Relaxed structures: Ti2MnIr2PdAl2

In Ti2MnIr2PdAl2, every Al atom was replaced by Mg, Ga, In or Sn. Each began in the structure of Ti2MnIr2PdAl2, and the atoms and the lattice relaxed within its symmetry.

Ti2MnIr2PdMg2 (P-4m2), spin-polarized, relaxed in PBEsol (VASP):
{"group": "P-4m2", "cell": {"a": 4.323, "c": 6.151}, "sites": [["Ir", "1b", 0.5, 0.5, 0], ["Ir", "1d", 0, 0, 0.5], ["Mg", "2g", 0, 0.5, 0.7481], ["Mn", "1a", 0, 0, 0], ["Pd", "1c", 0.5, 0.5, 0.5], ["Ti", "2g", 0, 0.5, 0.2349]]}

Ti2MnIr2PdGa2 (P-4m2), relaxed in PBEsol (VASP):
{"group": "P-4m2", "cell": {"a": 4.191, "c": 6.256}, "sites": [["Ga", "2g", 0, 0.5, 0.7571], ["Ir", "1b", 0.5, 0.5, 0], ["Ir", "1d", 0, 0, 0.5], ["Mn", "1a", 0, 0, 0], ["Pd", "1c", 0.5, 0.5, 0.5], ["Ti", "2g", 0, 0.5, 0.2347]]}

Ti2MnIr2PdIn2 (P-4m2), relaxed in PBEsol (VASP):
{"group": "P-4m2", "cell": {"a": 4.34, "c": 6.451}, "sites": [["In", "2g", 0, 0.5, 0.7521], ["Ir", "1b", 0.5, 0.5, 0], ["Ir", "1d", 0, 0, 0.5], ["Mn", "1a", 0, 0, 0], ["Pd", "1c", 0.5, 0.5, 0.5], ["Ti", "2g", 0, 0.5, 0.2325]]}

Ti2MnIr2PdSn2 (P-4m2), relaxed in PBEsol (VASP):
{"group": "P-4m2", "cell": {"a": 4.129, "c": 7.151}, "sites": [["Ir", "1b", 0.5, 0.5, 0], ["Ir", "1d", 0, 0, 0.5], ["Mn", "1a", 0, 0, 0], ["Pd", "1c", 0.5, 0.5, 0.5], ["Sn", "2g", 0, 0.5, 0.7558], ["Ti", "2g", 0, 0.5, 0.229]]}

Ti2MnIr2PdIn2 (P-4m2), held on the lattice of Ti2MnIr2PdAl2, relaxed in r2SCAN (VASP):
{"group": "P-4m2", "cell": {"a": 4.248, "c": 6.165}, "sites": [["In", "2g", 0, 0.5, 0.7533], ["Ir", "1b", 0.5, 0.5, 0], ["Ir", "1d", 0, 0, 0.5], ["Mn", "1a", 0, 0, 0], ["Pd", "1c", 0.5, 0.5, 0.5], ["Ti", "2g", 0, 0.5, 0.2357]]}

Ti2MnIr2PdIn2 (P-4m2), held on the lattice of Ti2MnIr2PdAl2, relaxed in PBEsol (VASP):
{"group": "P-4m2", "cell": {"a": 4.22, "c": 6.152}, "sites": [["In", "2g", 0, 0.5, 0.753], ["Ir", "1b", 0.5, 0.5, 0], ["Ir", "1d", 0, 0, 0.5], ["Mn", "1a", 0, 0, 0], ["Pd", "1c", 0.5, 0.5, 0.5], ["Ti", "2g", 0, 0.5, 0.2353]]}
